Relaxed structures: Ga3AlAs4

In Ga3AlAs4, every As atom was replaced by N, P or Sb. Each began in the structure of Ga3AlAs4, and the atoms and the lattice relaxed within its symmetry.

Ga3AlAs4 (P3m1), relaxed in LDA (GPAW):
{"group": "P3m1", "cell": {"a": 3.971, "c": 13.082}, "sites": [["Al", "1a", 0, 0, 0.7507], ["As", "1a", 0, 0, 0.0629], ["As", "1a", 0, 0, 0.5634], ["As", "1c", "2/3", "1/3", 0.3128], ["As", "1c", "2/3", "1/3", 0.8127], ["Ga", "1a", 0, 0, 0.2499], ["Ga", "1c", "2/3", "1/3", 0.4997], ["Ga", "1c", "2/3", "1/3", 0.9998]]}

Ga3AlN4 (P3m1), relaxed in r2SCAN (VASP):
{"group": "P3m1", "cell": {"a": 3.167, "c": 10.292}, "sites": [["Al", "1a", 0, 0, 0.7513], ["Ga", "1a", 0, 0, 0.2508], ["Ga", "1c", "2/3", "1/3", 0.5038], ["Ga", "1c", "2/3", "1/3", 0.9976], ["N", "1a", 0, 0, 0.0606], ["N", "1a", 0, 0, 0.5677], ["N", "1c", "2/3", "1/3", 0.3136], ["N", "1c", "2/3", "1/3", 0.8066]]}

Ga3AlSb4 (P3m1), relaxed in LDA (GPAW):
{"group": "P3m1", "cell": {"a": 4.272, "c": 14.077}, "sites": [["Al", "1a", 0, 0, 0.7504], ["Ga", "1a", 0, 0, 0.25], ["Ga", "1c", "2/3", "1/3", 0.0008], ["Ga", "1c", "2/3", "1/3", 0.499], ["Sb", "1a", 0, 0, 0.0633], ["Sb", "1a", 0, 0, 0.5621], ["Sb", "1c", "2/3", "1/3", 0.3124], ["Sb", "1c", "2/3", "1/3", 0.8141]]}
